Relaxed structures: Sr2PtNi3Sb4

One point defect at a time was put into Sr2PtNi3Sb4: Ni vacancy (4-fold site); Sb-on-Ni antisite (5-fold site). The perfect cell has 30 atoms. Its lattice was held, and the atoms relaxed.

A neutral Ni vacancy (4-fold site) in Sr2PtNi3Sb4 (P-4m2), 30-atom cell, relaxed in r2SCAN:
{"group": "C222", "cell": {"a": 6.433, "b": 19.298, "c": 10.275}, "sites": [["Ni", "4g", 0, 0.3237, 0], ["Ni", "4k", 0.25, 0.25, 0.6147], ["Ni", "8l", 0.2496, 0.417, 0.3786], ["Pt", "2b", 0, 0.5, 0], ["Pt", "4g", 0, 0.1692, 0], ["Sb", "2c", 0, 0.5, 0.5], ["Sb", "2d", 0, 0, 0.5], ["Sb", "4h", 0, 0.1658, 0.5], ["Sb", "4h", 0, 0.3342, 0.5], ["Sb", "4k", 0.25, 0.25, 0.8602], ["Sb", "8l", 0.2314, 0.4098, 0.1302], ["Sr", "4k", 0.25, 0.25, 0.2494], ["Sr", "8l", 0.2408, 0.0809, 0.7622]]}

A neutral Ni vacancy (4-fold site) in Sr2PtNi3Sb4 (P-4m2), 30-atom cell, relaxed in PBEsol:
{"group": "C222", "cell": {"a": 6.375, "b": 19.125, "c": 10.201}, "sites": [["Ni", "4g", 0, 0.3237, 0], ["Ni", "4k", 0.25, 0.25, 0.6149], ["Ni", "8l", 0.25, 0.0828, 0.3771], ["Pt", "2b", 0, 0.5, 0], ["Pt", "4g", 0, 0.1697, 0], ["Sb", "2c", 0, 0.5, 0.5], ["Sb", "2d", 0, 0, 0.5], ["Sb", "4h", 0, 0.1657, 0.5], ["Sb", "4h", 0, 0.3344, 0.5], ["Sb", "4k", 0.25, 0.25, 0.8586], ["Sb", "8l", 0.2324, 0.4099, 0.1303], ["Sr", "4k", 0.25, 0.25, 0.2498], ["Sr", "8l", 0.2419, 0.0812, 0.7611]]}

A neutral Sb-on-Ni antisite (5-fold site) in Sr2PtNi3Sb4 (P-4m2), 30-atom cell, relaxed in r2SCAN:
30
Lattice="4.5487 -4.5487 0 4.5487 9.0974 0 0 0 10.2747" pbc="T T T"
Ni 4.544 -4.267 0.089
Pt 2.59 -2.278 0.076
Pt 6.507 2.278 0.076
Ni 4.554 4.267 0.089
Sb 2.228 0.001 1.339
Sb 2.32 4.548 1.339
Sb 6.823 4.549 1.378
Sr 4.635 -2.181 2.441
Sr 4.462 2.181 2.441
Sr 4.549 6.823 2.612
Ni 2.271 -0.003 3.869
Ni 6.823 4.549 3.921
Ni 2.277 4.551 3.869
Sb 4.562 -4.415 4.997
Sb 2.417 -2.262 4.988
Sb 6.681 2.262 4.988
Sb 4.535 4.415 4.997
Sb 4.549 0 5.083
Sb 2.274 2.274 5.08
Ni 4.576 -2.255 6.274
Ni 4.522 2.255 6.274
Sb 4.549 6.823 6.82
Sr 2.271 -0.022 7.731
Sr 6.827 0.022 7.731
Sr 6.823 4.549 7.822
Sb 4.631 -2.211 8.757
Sb 4.467 2.211 8.757
Sb 4.549 6.823 9.619
Ni 4.549 0 10.178
Pt 2.274 2.274 10.209

A neutral Sb-on-Ni antisite (5-fold site) in Sr2PtNi3Sb4 (P-4m2), 30-atom cell, relaxed in PBEsol:
30
Lattice="4.5078 -4.5078 0 4.5078 9.0155 0 0 0 10.2015" pbc="T T T"
Ni 4.518 -4.216 0.079
Pt 2.578 -2.248 0.069
Pt 6.438 2.248 0.069
Ni 4.497 4.216 0.079
Sb 2.216 0.004 1.338
Sb 2.292 4.504 1.338
Sb 6.762 4.508 1.357
Sr 4.589 -2.169 2.438
Sr 4.426 2.169 2.438
Sr 4.508 6.762 2.601
Ni 2.253 -0.002 3.833
Ni 2.255 4.509 3.833
Ni 6.762 4.508 3.867
Sb 4.519 -4.395 4.961
Sb 2.375 -2.244 4.953
Sb 4.508 0 5.046
Sb 6.64 2.244 4.953
Sb 2.254 2.254 5.042
Sb 4.497 4.395 4.961
Ni 4.529 -2.239 6.228
Ni 4.486 2.239 6.228
Sb 4.508 6.762 6.8
Sr 2.247 -0.024 7.668
Sr 6.768 0.024 7.668
Sr 6.762 4.508 7.771
Sb 4.598 -2.182 8.679
Sb 4.418 2.182 8.679
Sb 4.508 6.762 9.586
Ni 4.508 0 10.117
Pt 2.254 2.254 10.142
